Relaxed structures: AgAlS2

The amount of Cu in AgAlS2 was varied, by putting it in place of one Ag atom in cells of 52, 28 and 16 atoms. In each cell the atoms and the lattice relaxed.

AgAlS2 (R-3m), relaxed in r2SCAN+rVV10:
{"group": "R-3m", "cell": {"a": 3.509, "c": 21.829}, "sites": [["Ag", "3a", 0, 0, 0], ["Al", "3b", 0, 0, 0.5], ["S", "6c", 0, 0, 0.1078]]}

Cu substituting for Ag in AgAlS2 (R-3m), 7.69% Cu, relaxed in HSE06:
{"group": "R-3", "cell": {"a": 12.767, "c": 21.748}, "sites": [["Ag", "18f", 0.0235, 0.4346, 0.6664], ["Ag", "18f", 0.0507, 0.8744, 0.3322], ["Al", "3b", 0, 0, 0.5], ["Al", "18f", 0.0256, 0.4361, 0.167], ["Al", "18f", 0.0513, 0.8725, 0.8359], ["Cu", "3a", 0, 0, 0], ["S", "6c", 0, 0, 0.1016], ["S", "18f", 0.0238, 0.4348, 0.5583], ["S", "18f", 0.0245, 0.4348, 0.7745], ["S", "18f", 0.051, 0.8733, 0.2233], ["S", "18f", 0.0514, 0.872, 0.4412]]}

Cu substituting for Ag in AgAlS2 (R-3m), 7.69% Cu, relaxed in PBEsol:
{"group": "R-3", "cell": {"a": 12.66, "c": 21.573}, "sites": [["Ag", "18f", 0.0185, 0.4329, 0.6663], ["Ag", "18f", 0.0481, 0.8792, 0.332], ["Al", "3b", 0, 0, 0.5], ["Al", "18f", 0.0261, 0.4362, 0.167], ["Al", "18f", 0.0513, 0.8727, 0.8364], ["Cu", "3a", 0, 0, 0], ["S", "6c", 0, 0, 0.1002], ["S", "18f", 0.0229, 0.4342, 0.559], ["S", "18f", 0.0239, 0.4349, 0.7737], ["S", "18f", 0.0508, 0.8734, 0.2238], ["S", "18f", 0.0514, 0.8724, 0.4401]]}

Cu substituting for Ag in AgAlS2 (R-3m), 7.69% Cu, relaxed in r2SCAN:
{"group": "R-3", "cell": {"a": 12.729, "c": 21.751}, "sites": [["Ag", "18f", 0.0216, 0.434, 0.6664], ["Ag", "18f", 0.0497, 0.8765, 0.3321], ["Al", "3b", 0, 0, 0.5], ["Al", "18f", 0.0258, 0.4362, 0.1671], ["Al", "18f", 0.0513, 0.8725, 0.8363], ["Cu", "3a", 0, 0, 0], ["S", "6c", 0, 0, 0.1005], ["S", "18f", 0.0235, 0.4345, 0.5586], ["S", "18f", 0.0242, 0.4347, 0.7742], ["S", "18f", 0.0508, 0.8735, 0.2233], ["S", "18f", 0.0514, 0.8721, 0.4408]]}

Cu substituting for Ag in AgAlS2 (R-3m), 7.69% Cu, relaxed in r2SCAN+rVV10:
{"group": "R-3", "cell": {"a": 12.657, "c": 21.722}, "sites": [["Ag", "18f", 0.0211, 0.4335, 0.6663], ["Ag", "18f", 0.0501, 0.8763, 0.332], ["Al", "3b", 0, 0, 0.5], ["Al", "18f", 0.0258, 0.4362, 0.1671], ["Al", "18f", 0.0513, 0.8725, 0.8363], ["Cu", "3a", 0, 0, 0], ["S", "6c", 0, 0, 0.1003], ["S", "18f", 0.0233, 0.4345, 0.5588], ["S", "18f", 0.0241, 0.4347, 0.7739], ["S", "18f", 0.0508, 0.8734, 0.2235], ["S", "18f", 0.0515, 0.8721, 0.4405]]}

Cu substituting for Ag in AgAlS2 (R-3m), 14.3% Cu, relaxed in HSE06:
{"group": "R-3", "cell": {"a": 9.369, "c": 21.663}, "sites": [["Ag", "18f", 0.0452, 0.2325, 0.6674], ["Al", "3b", 0, 0, 0.5], ["Al", "18f", 0.0476, 0.2376, 0.1643], ["Cu", "3a", 0, 0, 0], ["S", "6c", 0, 0, 0.1017], ["S", "18f", 0.0462, 0.2373, 0.5587], ["S", "18f", 0.0464, 0.2345, 0.7763]]}

Cu substituting for Ag in AgAlS2 (R-3m), 14.3% Cu, relaxed in PBEsol:
{"group": "R-3", "cell": {"a": 9.293, "c": 21.483}, "sites": [["Ag", "18f", 0.0369, 0.2197, 0.6676], ["Al", "3b", 0, 0, 0.5], ["Al", "18f", 0.0483, 0.2375, 0.1636], ["Cu", "3a", 0, 0, 0], ["S", "6c", 0, 0, 0.1002], ["S", "18f", 0.0443, 0.2363, 0.5597], ["S", "18f", 0.0463, 0.2337, 0.7758]]}

Cu substituting for Ag in AgAlS2 (R-3m), 14.3% Cu, relaxed in r2SCAN:
{"group": "R-3", "cell": {"a": 9.343, "c": 21.658}, "sites": [["Ag", "18f", 0.042, 0.2271, 0.6676], ["Al", "3b", 0, 0, 0.5], ["Al", "18f", 0.0478, 0.2377, 0.1639], ["Cu", "3a", 0, 0, 0], ["S", "6c", 0, 0, 0.1006], ["S", "18f", 0.0457, 0.2369, 0.5592], ["S", "18f", 0.0462, 0.2339, 0.7762]]}

Cu substituting for Ag in AgAlS2 (R-3m), 14.3% Cu, relaxed in r2SCAN+rVV10:
{"group": "R-3", "cell": {"a": 9.29, "c": 21.629}, "sites": [["Ag", "18f", 0.0422, 0.2273, 0.6676], ["Al", "3b", 0, 0, 0.5], ["Al", "18f", 0.0478, 0.2377, 0.1639], ["Cu", "3a", 0, 0, 0], ["S", "6c", 0, 0, 0.1005], ["S", "18f", 0.0456, 0.2369, 0.5593], ["S", "18f", 0.0462, 0.2339, 0.776]]}

Cu substituting for Ag in AgAlS2 (R-3m), 25% Cu, relaxed in HSE06:
{"group": "R-3m", "cell": {"a": 7.084, "c": 21.532}, "sites": [["Ag", "9e", 0, 0.5, 0], ["Al", "3b", 0, 0, 0.5], ["Al", "9d", 0, 0.5, 0.5], ["Cu", "3a", 0, 0, 0], ["S", "6c", 0, 0, 0.1029], ["S", "18h", 0.002, 0.501, 0.8912]]}

Cu substituting for Ag in AgAlS2 (R-3m), 25% Cu, relaxed in PBEsol:
{"group": "R-3m", "cell": {"a": 7.026, "c": 21.36}, "sites": [["Ag", "9e", 0, 0.5, 0], ["Al", "3b", 0, 0, 0.5], ["Al", "9d", 0, 0.5, 0.5], ["Cu", "3a", 0, 0, 0], ["S", "6c", 0, 0, 0.1018], ["S", "18h", 0.0019, 0.5009, 0.8919]]}

Cu substituting for Ag in AgAlS2 (R-3m), 25% Cu, relaxed in r2SCAN:
{"group": "R-3m", "cell": {"a": 7.065, "c": 21.519}, "sites": [["Ag", "9e", 0, 0.5, 0], ["Al", "3b", 0, 0, 0.5], ["Al", "9d", 0, 0.5, 0.5], ["Cu", "3a", 0, 0, 0], ["S", "6c", 0, 0, 0.102], ["S", "18h", 0.0022, 0.5011, 0.8914]]}

Cu substituting for Ag in AgAlS2 (R-3m), 25% Cu, relaxed in r2SCAN+rVV10:
{"group": "R-3m", "cell": {"a": 7.025, "c": 21.493}, "sites": [["Ag", "9e", 0, 0.5, 0], ["Al", "3b", 0, 0, 0.5], ["Al", "9d", 0, 0.5, 0.5], ["Cu", "3a", 0, 0, 0], ["S", "6c", 0, 0, 0.1018], ["S", "18h", 0.0021, 0.5011, 0.8916]]}
